Relaxed structures: Hf2TiC3

Biaxial strain was applied to Hf2TiC3 in the (0001) plane. Positive strain is tensile. Indices refer to the conventional cell of the ordered crystal (P-3m1). On the cubic axes of the simpler crystal in which Ti and Hf aren't told apart, (0001) is of the type {111}. The atoms and the rest of the lattice relaxed, so that the only stress is the imposed one.

Hf2TiC3 (P-3m1), -1.5% biaxial strain in the (0001) plane, relaxed in PBE (Quantum ESPRESSO):
{"group": "P-3m1", "cell": {"a": 3.177, "c": 7.928}, "sites": [["C", "1a", 0, 0, 0], ["C", "2d", "1/3", "2/3", 0.3446], ["Hf", "2d", "1/3", "2/3", 0.8274], ["Ti", "1b", 0, 0, 0.5]]}

Hf2TiC3 (P-3m1), -0.75% biaxial strain in the (0001) plane, relaxed in PBE (Quantum ESPRESSO):
{"group": "P-3m1", "cell": {"a": 3.201, "c": 7.896}, "sites": [["C", "1a", 0, 0, 0], ["C", "2d", "1/3", "2/3", 0.3444], ["Hf", "2d", "1/3", "2/3", 0.8274], ["Ti", "1b", 0, 0, 0.5]]}

Hf2TiC3 (P-3m1), +0.75% biaxial strain in the (0001) plane, relaxed in PBE (Quantum ESPRESSO):
{"group": "P-3m1", "cell": {"a": 3.25, "c": 7.832}, "sites": [["C", "1a", 0, 0, 0], ["C", "2d", "1/3", "2/3", 0.3441], ["Hf", "2d", "1/3", "2/3", 0.8274], ["Ti", "1b", 0, 0, 0.5]]}

Hf2TiC3 (P-3m1), +1.5% biaxial strain in the (0001) plane, relaxed in PBE (Quantum ESPRESSO):
{"group": "P-3m1", "cell": {"a": 3.274, "c": 7.8}, "sites": [["C", "1a", 0, 0, 0], ["C", "2d", "1/3", "2/3", 0.3439], ["Hf", "2d", "1/3", "2/3", 0.8274], ["Ti", "1b", 0, 0, 0.5]]}

Hf2TiC3 (P-3m1), +1.5% biaxial strain in the (0001) plane, other dimensions held, relaxed in PBE (Quantum ESPRESSO):
{"group": "P-3m1", "cell": {"a": 3.274, "c": 7.864}, "sites": [["C", "1a", 0, 0, 0], ["C", "2d", "1/3", "2/3", 0.3437], ["Hf", "2d", "1/3", "2/3", 0.8275], ["Ti", "1b", 0, 0, 0.5]]}
